Relaxed structures: CdSiCTe

Films of CdSiCTe with (11-20) faces were cut to different thicknesses. Each has the bulk's composition, and bare surfaces. Indices refer to the conventional cell of the ordered crystal (R3m). The in-plane lattice was held at the bulk's, and all atoms relaxed.

The (11-20) surface of CdSiCTe (R3m), 3.9 Å film, relaxed in r2SCAN (VASP):
8
Lattice="7.103 0.0123 0 -2.1861 6.4472 0 0 0 14.9467" pbc="T T F"
Te 3.702 2.188 6.429
C -0.724 5.596 6.395
Si 0.776 6.261 6.929
Cd -0.887 3.7 7.395
Cd 0.206 0.476 7.552
Si 1.869 3.038 8.018
Te 2.609 5.412 8.518
C 0.369 2.372 8.551

The (11-20) surface of CdSiCTe (R3m), 3.9 Å film, relaxed in PBEsol (VASP):
8
Lattice="7.0017 0.0014 0 -2.1647 6.3842 0 0 0 14.9467" pbc="T T F"
Te 3.661 2.192 6.402
C -0.746 5.525 6.37
Si 0.755 6.203 6.929
Cd -0.871 3.638 7.364
Cd 0.212 0.446 7.583
Si 1.838 3.011 8.018
Te 2.579 5.384 8.545
C 0.336 2.333 8.577

The (11-20) surface of CdSiCTe (R3m), 5.8 Å film, relaxed in r2SCAN (VASP):
12
Lattice="7.103 0.0123 0 -2.1861 6.4472 0 0 0 16.8934" pbc="T T F"
Te 3.484 2.351 6.32
C -0.886 5.63 6.328
Si 0.643 6.365 6.589
Cd -0.651 3.553 6.914
Cd 0.544 0.141 8.447
C 0.389 2.376 8.447
Si 2.069 2.949 8.447
Te 2.604 5.525 8.447
Cd -0.651 3.553 9.979
Si 0.643 6.365 10.304
Te 3.484 2.351 10.573
C -0.886 5.63 10.565

The (11-20) surface of CdSiCTe (R3m), 5.8 Å film, relaxed in PBEsol (VASP):
12
Lattice="7.0017 0.0014 0 -2.1647 6.3842 0 0 0 16.8934" pbc="T T F"
Te 3.453 2.353 6.325
C -0.902 5.569 6.339
Si 0.643 6.295 6.614
Cd -0.679 3.507 6.932
Cd 0.556 0.119 8.447
C 0.352 2.33 8.447
Si 2.039 2.908 8.447
Te 2.583 5.484 8.447
Cd -0.679 3.507 9.961
Si 0.643 6.295 10.279
Te 3.453 2.353 10.568
C -0.902 5.569 10.554

The (11-20) surface of CdSiCTe (R3m), 7.8 Å film, relaxed in r2SCAN (VASP):
16
Lattice="7.103 0.0123 0 -2.1861 6.4472 0 0 0 18.8401" pbc="T T F"
Te 3.477 2.34 6.312
C -0.931 5.646 6.339
Si 0.616 6.36 6.58
Cd -0.726 3.623 7.091
Cd 0.594 0.167 8.435
Si 2 2.962 8.371
Te 2.543 5.55 8.377
C 0.347 2.395 8.521
C -0.746 5.619 10.319
Cd -0.499 3.391 10.405
Te 3.636 2.327 10.463
Si 0.907 6.185 10.469
Cd 0.367 0.399 11.749
Si 1.709 3.136 12.26
C 0.162 2.422 12.501
Te 2.384 5.564 12.528

The (11-20) surface of CdSiCTe (R3m), 7.8 Å film, relaxed in PBEsol (VASP):
16
Lattice="7.0017 0.0014 0 -2.1647 6.3842 0 0 0 18.8401" pbc="T T F"
Te 3.457 2.334 6.325
C -0.96 5.587 6.357
Si 0.603 6.29 6.61
Cd -0.745 3.581 7.113
Cd 0.587 0.152 8.444
Si 1.978 2.926 8.378
Te 2.526 5.507 8.384
C 0.316 2.355 8.524
C -0.767 5.547 10.316
Cd -0.495 3.344 10.397
Te 3.608 2.315 10.456
Si 0.896 6.118 10.462
Cd 0.338 0.389 11.727
Si 1.685 3.098 12.23
C 0.123 2.395 12.483
Te 2.374 5.526 12.515
